Relaxed structures: Ti5Ta3N4

In Ti5Ta3N4, one N atom in 16 (site 4 of 4) was replaced by C, O or Cl. All runs used one cell of 48 atoms, in which the atoms and the lattice relaxed.

Ti5Ta3N4 (P4mm), relaxed in r2SCAN:
{"group": "P4mm", "cell": {"a": 3.061, "c": 16.118}, "sites": [["N", "1a", 0, 0, 0.3531], ["N", "1a", 0, 0, 0.8436], ["N", "1b", 0.5, 0.5, 0.4725], ["N", "1b", 0.5, 0.5, 0.9813], ["Ta", "1a", 0, 0, 0.4942], ["Ta", "1a", 0, 0, 0.977], ["Ta", "1b", 0.5, 0.5, 0.3311], ["Ti", "1a", 0, 0, 0.2128], ["Ti", "1a", 0, 0, 0.7181], ["Ti", "1b", 0.5, 0.5, 0.1103], ["Ti", "1b", 0.5, 0.5, 0.6133], ["Ti", "1b", 0.5, 0.5, 0.8525]]}

Ti5Ta3N4 (P4mm), relaxed in PBEsol:
{"group": "P4mm", "cell": {"a": 3.05, "c": 15.937}, "sites": [["N", "1a", 0, 0, 0.4736], ["N", "1a", 0, 0, 0.9817], ["N", "1b", 0.5, 0.5, 0.3519], ["N", "1b", 0.5, 0.5, 0.8435], ["Ta", "1a", 0, 0, 0.3326], ["Ta", "1b", 0.5, 0.5, 0.4926], ["Ta", "1b", 0.5, 0.5, 0.9773], ["Ti", "1a", 0, 0, 0.1111], ["Ti", "1a", 0, 0, 0.613], ["Ti", "1a", 0, 0, 0.8521], ["Ti", "1b", 0.5, 0.5, 0.2129], ["Ti", "1b", 0.5, 0.5, 0.7176]]}

C substituting for N (site 4 of 4) in Ti5Ta3N4 (P4mm), 1 in 16, relaxed in r2SCAN (doubtful: the cells may differ in a second way, such as a distortion that only some of them made, so their differences needn't come from the stated change):
{"group": "I4mm", "cell": {"a": 6.198, "c": 31.822}, "sites": [["C", "2a", 0, 0, 0.5797], ["N", "2a", 0, 0, 0.0796], ["N", "2a", 0, 0, 0.3284], ["N", "2a", 0, 0, 0.8282], ["N", "4b", 0, 0.5, 0.0796], ["N", "4b", 0, 0.5, 0.3283], ["N", "8c", 0.2493, 0.2493, 0.5074], ["N", "8c", 0.25, 0.25, 0.7596], ["Ta", "2a", 0, 0, 0.0109], ["Ta", "2a", 0, 0, 0.2613], ["Ta", "2a", 0, 0, 0.5111], ["Ta", "2a", 0, 0, 0.7608], ["Ta", "4b", 0, 0.5, 0.0111], ["Ta", "4b", 0, 0.5, 0.2611], ["Ta", "8c", 0.2452, 0.2452, 0.5753], ["Ti", "2a", 0, 0, 0.1429], ["Ti", "2a", 0, 0, 0.3912], ["Ti", "2a", 0, 0, 0.6453], ["Ti", "2a", 0, 0, 0.8912], ["Ti", "4b", 0, 0.5, 0.1437], ["Ti", "4b", 0, 0.5, 0.3912], ["Ti", "8c", 0.2483, 0.2483, 0.195], ["Ti", "8c", 0.2495, 0.2495, 0.9434], ["Ti", "8c", 0.2499, 0.2499, 0.8241]]}

C substituting for N (site 4 of 4) in Ti5Ta3N4 (P4mm), 1 in 16, relaxed in PBEsol (doubtful: the cells may differ in a second way, such as a distortion that only some of them made, so their differences needn't come from the stated change):
{"group": "I4mm", "cell": {"a": 6.155, "c": 31.694}, "sites": [["C", "2a", 0, 0, 0.5792], ["N", "2a", 0, 0, 0.0797], ["N", "2a", 0, 0, 0.3284], ["N", "2a", 0, 0, 0.8283], ["N", "4b", 0, 0.5, 0.0793], ["N", "4b", 0, 0.5, 0.3284], ["N", "8c", 0.2496, 0.2496, 0.5076], ["N", "8c", 0.25, 0.25, 0.7594], ["Ta", "2a", 0, 0, 0.0113], ["Ta", "2a", 0, 0, 0.2614], ["Ta", "2a", 0, 0, 0.5108], ["Ta", "2a", 0, 0, 0.7611], ["Ta", "4b", 0, 0.5, 0.011], ["Ta", "4b", 0, 0.5, 0.2613], ["Ta", "8c", 0.247, 0.247, 0.5755], ["Ti", "2a", 0, 0, 0.1431], ["Ti", "2a", 0, 0, 0.3912], ["Ti", "2a", 0, 0, 0.6447], ["Ti", "2a", 0, 0, 0.8911], ["Ti", "4b", 0, 0.5, 0.1436], ["Ti", "4b", 0, 0.5, 0.3912], ["Ti", "8c", 0.2488, 0.2488, 0.1949], ["Ti", "8c", 0.2494, 0.2494, 0.9434], ["Ti", "8c", 0.25, 0.25, 0.8241]]}

O substituting for N (site 4 of 4) in Ti5Ta3N4 (P4mm), 1 in 16, relaxed in r2SCAN:
{"group": "I4mm", "cell": {"a": 6.128, "c": 32.174}, "sites": [["N", "2a", 0, 0, 0.0743], ["N", "2a", 0, 0, 0.3285], ["N", "2a", 0, 0, 0.828], ["N", "4b", 0, 0.5, 0.0737], ["N", "4b", 0, 0.5, 0.3281], ["N", "8c", 0.248, 0.248, 0.5141], ["N", "8c", 0.25, 0.25, 0.2593], ["O", "2a", 0, 0, 0.5721], ["Ta", "2a", 0, 0, 0.0028], ["Ta", "2a", 0, 0, 0.2614], ["Ta", "2a", 0, 0, 0.4998], ["Ta", "2a", 0, 0, 0.7614], ["Ta", "4b", 0, 0.5, 0.0032], ["Ta", "4b", 0, 0.5, 0.2614], ["Ta", "8c", 0.2449, 0.2449, 0.0848], ["Ti", "2a", 0, 0, 0.1445], ["Ti", "2a", 0, 0, 0.3917], ["Ti", "2a", 0, 0, 0.6431], ["Ti", "2a", 0, 0, 0.8906], ["Ti", "4b", 0, 0.5, 0.1436], ["Ti", "4b", 0, 0.5, 0.3909], ["Ti", "8c", 0.2479, 0.2479, 0.9434], ["Ti", "8c", 0.2491, 0.2491, 0.6947], ["Ti", "8c", 0.2494, 0.2494, 0.3238]]}

O substituting for N (site 4 of 4) in Ti5Ta3N4 (P4mm), 1 in 16, relaxed in PBEsol:
{"group": "I4mm", "cell": {"a": 6.109, "c": 31.795}, "sites": [["N", "2a", 0, 0, 0.075], ["N", "2a", 0, 0, 0.3288], ["N", "2a", 0, 0, 0.8279], ["N", "4b", 0, 0.5, 0.0747], ["N", "4b", 0, 0.5, 0.3282], ["N", "8c", 0.2467, 0.2467, 0.5131], ["N", "8c", 0.2499, 0.2499, 0.2591], ["O", "2a", 0, 0, 0.5731], ["Ta", "2a", 0, 0, 0.0046], ["Ta", "2a", 0, 0, 0.2613], ["Ta", "2a", 0, 0, 0.5], ["Ta", "2a", 0, 0, 0.7612], ["Ta", "4b", 0, 0.5, 0.0046], ["Ta", "4b", 0, 0.5, 0.2612], ["Ta", "8c", 0.2432, 0.2432, 0.0836], ["Ti", "2a", 0, 0, 0.1444], ["Ti", "2a", 0, 0, 0.3925], ["Ti", "2a", 0, 0, 0.6428], ["Ti", "2a", 0, 0, 0.8905], ["Ti", "4b", 0, 0.5, 0.1433], ["Ti", "4b", 0, 0.5, 0.3912], ["Ti", "8c", 0.2461, 0.2461, 0.9437], ["Ti", "8c", 0.2489, 0.2489, 0.6943], ["Ti", "8c", 0.2489, 0.2489, 0.324]]}

Cl substituting for N (site 4 of 4) in Ti5Ta3N4 (P4mm), 1 in 16, relaxed in r2SCAN:
{"group": "I4mm", "cell": {"a": 6.199, "c": 32.039}, "sites": [["Cl", "2a", 0, 0, 0.5709], ["N", "2a", 0, 0, 0.073], ["N", "2a", 0, 0, 0.3289], ["N", "2a", 0, 0, 0.8275], ["N", "4b", 0, 0.5, 0.0758], ["N", "4b", 0, 0.5, 0.328], ["N", "8c", 0.2477, 0.2477, 0.5124], ["N", "8c", 0.25, 0.25, 0.2598], ["Ta", "2a", 0, 0, 0.0004], ["Ta", "2a", 0, 0, 0.2616], ["Ta", "2a", 0, 0, 0.4941], ["Ta", "2a", 0, 0, 0.7611], ["Ta", "4b", 0, 0.5, 0.004], ["Ta", "4b", 0, 0.5, 0.2614], ["Ta", "8c", 0.2304, 0.2304, 0.0854], ["Ti", "2a", 0, 0, 0.146], ["Ti", "2a", 0, 0, 0.3922], ["Ti", "2a", 0, 0, 0.6471], ["Ti", "2a", 0, 0, 0.8899], ["Ti", "4b", 0, 0.5, 0.1447], ["Ti", "4b", 0, 0.5, 0.3905], ["Ti", "8c", 0.2449, 0.2449, 0.9423], ["Ti", "8c", 0.2484, 0.2484, 0.3241], ["Ti", "8c", 0.2488, 0.2488, 0.1956]]}

Cl substituting for N (site 4 of 4) in Ti5Ta3N4 (P4mm), 1 in 16, relaxed in PBEsol:
{"group": "I4mm", "cell": {"a": 6.176, "c": 31.642}, "sites": [["Cl", "2a", 0, 0, 0.571], ["N", "2a", 0, 0, 0.0731], ["N", "2a", 0, 0, 0.3292], ["N", "2a", 0, 0, 0.8274], ["N", "4b", 0, 0.5, 0.0766], ["N", "4b", 0, 0.5, 0.3282], ["N", "8c", 0.2461, 0.2461, 0.5119], ["N", "8c", 0.2499, 0.2499, 0.2595], ["Ta", "2a", 0, 0, 0.0018], ["Ta", "2a", 0, 0, 0.2615], ["Ta", "2a", 0, 0, 0.494], ["Ta", "2a", 0, 0, 0.7607], ["Ta", "4b", 0, 0.5, 0.0058], ["Ta", "4b", 0, 0.5, 0.2611], ["Ta", "8c", 0.2306, 0.2306, 0.0845], ["Ti", "2a", 0, 0, 0.1457], ["Ti", "2a", 0, 0, 0.3931], ["Ti", "2a", 0, 0, 0.6472], ["Ti", "2a", 0, 0, 0.89], ["Ti", "4b", 0, 0.5, 0.1444], ["Ti", "4b", 0, 0.5, 0.3909], ["Ti", "8c", 0.2431, 0.2431, 0.9427], ["Ti", "8c", 0.2483, 0.2483, 0.3243], ["Ti", "8c", 0.2484, 0.2484, 0.1949]]}
